Relaxed structures: MnPd2In

Hydrostatic pressure was applied to MnPd2In. The atoms and the lattice relaxed at each pressure.

MnPd2In (Fm-3m), spin-polarized, relaxed in TPSS (VASP):
{"group": "Fm-3m", "cell": {"a": 6.359}, "sites": [["In", "4b", 0, 0, 0.5], ["Mn", "4a", 0, 0, 0], ["Pd", "8c", 0.25, 0.25, 0.25]]}

MnPd2In (Fm-3m), spin-polarized, relaxed in rMS-RPBEl (VASP):
{"group": "Fm-3m", "cell": {"a": 6.377}, "sites": [["In", "4b", 0, 0, 0.5], ["Mn", "4a", 0, 0, 0], ["Pd", "8c", 0.25, 0.25, 0.25]]}

MnPd2In (Fm-3m), at 2.5 GPa, spin-polarized, relaxed in r2SCAN (our DFT code):
{"group": "Fm-3m", "cell": {"a": 6.339}, "sites": [["In", "4b", 0, 0, 0.5], ["Mn", "4a", 0, 0, 0], ["Pd", "8c", 0.25, 0.25, 0.25]]}

MnPd2In (Fm-3m), at 2.5 GPa, spin-polarized, relaxed in PBEsol (VASP):
{"group": "Fm-3m", "cell": {"a": 6.273}, "sites": [["In", "4b", 0, 0, 0.5], ["Mn", "4a", 0, 0, 0], ["Pd", "8c", 0.25, 0.25, 0.25]]}

MnPd2In (Fm-3m), at 2.5 GPa, spin-polarized, relaxed in LDA (our DFT code):
{"group": "Fm-3m", "cell": {"a": 6.201}, "sites": [["In", "4b", 0, 0, 0.5], ["Mn", "4a", 0, 0, 0], ["Pd", "8c", 0.25, 0.25, 0.25]]}

MnPd2In (Fm-3m), at 2.5 GPa, spin-polarized, relaxed in TPSS (VASP):
{"group": "Fm-3m", "cell": {"a": 6.323}, "sites": [["In", "4b", 0, 0, 0.5], ["Mn", "4a", 0, 0, 0], ["Pd", "8c", 0.25, 0.25, 0.25]]}

MnPd2In (Fm-3m), at 2.5 GPa, spin-polarized, relaxed in rMS-RPBEl (VASP):
{"group": "Fm-3m", "cell": {"a": 6.337}, "sites": [["In", "4b", 0, 0, 0.5], ["Mn", "4a", 0, 0, 0], ["Pd", "8c", 0.25, 0.25, 0.25]]}

MnPd2In (Fm-3m), at 2.5 GPa, spin-polarized, relaxed in HSE06 (our DFT code):
{"group": "Fm-3m", "cell": {"a": 6.378}, "sites": [["In", "4b", 0, 0, 0.5], ["Mn", "4a", 0, 0, 0], ["Pd", "8c", 0.25, 0.25, 0.25]]}

MnPd2In (Fm-3m), at 5 GPa, spin-polarized, relaxed in r2SCAN (our DFT code):
{"group": "Fm-3m", "cell": {"a": 6.305}, "sites": [["In", "4b", 0, 0, 0.5], ["Mn", "4a", 0, 0, 0], ["Pd", "8c", 0.25, 0.25, 0.25]]}

MnPd2In (Fm-3m), at 5 GPa, spin-polarized, relaxed in PBEsol (VASP):
{"group": "Fm-3m", "cell": {"a": 6.242}, "sites": [["In", "4b", 0, 0, 0.5], ["Mn", "4a", 0, 0, 0], ["Pd", "8c", 0.25, 0.25, 0.25]]}

MnPd2In (Fm-3m), at 5 GPa, spin-polarized, relaxed in LDA (our DFT code):
{"group": "Fm-3m", "cell": {"a": 6.174}, "sites": [["In", "4b", 0, 0, 0.5], ["Mn", "4a", 0, 0, 0], ["Pd", "8c", 0.25, 0.25, 0.25]]}

MnPd2In (Fm-3m), at 5 GPa, spin-polarized, relaxed in TPSS (VASP):
{"group": "Fm-3m", "cell": {"a": 6.289}, "sites": [["In", "4b", 0, 0, 0.5], ["Mn", "4a", 0, 0, 0], ["Pd", "8c", 0.25, 0.25, 0.25]]}

MnPd2In (Fm-3m), at 5 GPa, spin-polarized, relaxed in rMS-RPBEl (VASP):
{"group": "Fm-3m", "cell": {"a": 6.303}, "sites": [["In", "4b", 0, 0, 0.5], ["Mn", "4a", 0, 0, 0], ["Pd", "8c", 0.25, 0.25, 0.25]]}

MnPd2In (Fm-3m), at 5 GPa, spin-polarized, relaxed in HSE06 (our DFT code):
{"group": "Fm-3m", "cell": {"a": 6.341}, "sites": [["In", "4b", 0, 0, 0.5], ["Mn", "4a", 0, 0, 0], ["Pd", "8c", 0.25, 0.25, 0.25]]}

MnPd2In (Fm-3m), at 10 GPa, spin-polarized, relaxed in r2SCAN (our DFT code):
{"group": "Fm-3m", "cell": {"a": 6.245}, "sites": [["In", "4b", 0, 0, 0.5], ["Mn", "4a", 0, 0, 0], ["Pd", "8c", 0.25, 0.25, 0.25]]}

MnPd2In (Fm-3m), at 10 GPa, spin-polarized, relaxed in PBEsol (VASP):
{"group": "Fm-3m", "cell": {"a": 6.186}, "sites": [["In", "4b", 0, 0, 0.5], ["Mn", "4a", 0, 0, 0], ["Pd", "8c", 0.25, 0.25, 0.25]]}

MnPd2In (Fm-3m), at 10 GPa, spin-polarized, relaxed in LDA (our DFT code):
{"group": "Fm-3m", "cell": {"a": 6.124}, "sites": [["In", "4b", 0, 0, 0.5], ["Mn", "4a", 0, 0, 0], ["Pd", "8c", 0.25, 0.25, 0.25]]}

MnPd2In (Fm-3m), at 10 GPa, spin-polarized, relaxed in TPSS (VASP):
{"group": "Fm-3m", "cell": {"a": 6.23}, "sites": [["In", "4b", 0, 0, 0.5], ["Mn", "4a", 0, 0, 0], ["Pd", "8c", 0.25, 0.25, 0.25]]}

MnPd2In (Fm-3m), at 10 GPa, spin-polarized, relaxed in rMS-RPBEl (VASP):
{"group": "Fm-3m", "cell": {"a": 6.243}, "sites": [["In", "4b", 0, 0, 0.5], ["Mn", "4a", 0, 0, 0], ["Pd", "8c", 0.25, 0.25, 0.25]]}

MnPd2In (Fm-3m), at 10 GPa, spin-polarized, relaxed in HSE06 (our DFT code):
{"group": "Fm-3m", "cell": {"a": 6.276}, "sites": [["In", "4b", 0, 0, 0.5], ["Mn", "4a", 0, 0, 0], ["Pd", "8c", 0.25, 0.25, 0.25]]}
